Crystal record: HfCSe4 (C2/m)

This crystal was derived from SnSiO4 (C2/m; itself made from SiO2 by substitution) by replacing Si by C, then replacing O by Se, then replacing Sn by Hf.

The geometry is from PBEsol (our DFT code, 420 eV cutoff) under symmetry constraints.

Computing times, on virtual CPUs of a shared Intel Xeon (Granite Rapids) server
Method | k-points | One run
PBEsol (our DFT code) | 7×7×7 | 3.4 min on 4 CPUs
r2SCAN+SOC (our DFT code) | 7×7×7 | 13 min on 12 CPUs
One run is the wall time to compute the 12-atom cell from scratch, at fixed geometry with those k-points, plus any analysis of its bands, orbitals and charges, which differs between methods.

An atom moved by 1.2 Å as the cell relaxed, so its bonds may not be those that it was built with. A machine-learned potential finds that this structure, once disturbed, distorts and gains at least 122 meV per atom. The formation energy's elemental references include diamond-cubic C.

{"space_group": "C2/m (No. 12)", "abc_angstrom": [11.789, 6.142, 8.324], "angles": [90, 106.43, 90], "sites": [["Se", "4i", 0.347, 0, 0.0949], ["Se", "8j", 0.211, 0.2621, 0.3077], ["Se", "2a", 0, 0, 0], ["Se", "2c", 0, 0, 0.5], ["C", "4i", 0.2571, 0, 0.2486], ["Hf", "4i", 0.1347, 0, 0.8033]]}

Hf has 4 Se at 2.57 to 2.69 Å.

Formation energy (eV/atom): PBEsol gives −0.049
Volume per atom (Å³): PBEsol gives 24.09
Highest TO phonon at Γ (cm⁻¹): PBEsol gives 874

It has no band gap in PBEsol. Local-orbital PBE in the program SIESTA has no result, as its relaxation didn't settle in 14 steps. The machine-learned potential PET-MAD-S 1.6 has no result, as it relaxes the parent to another structure.

At 0 K, PBEsol finds it unstable, with imaginary vibration at the zone centre (down to 114i cm⁻¹).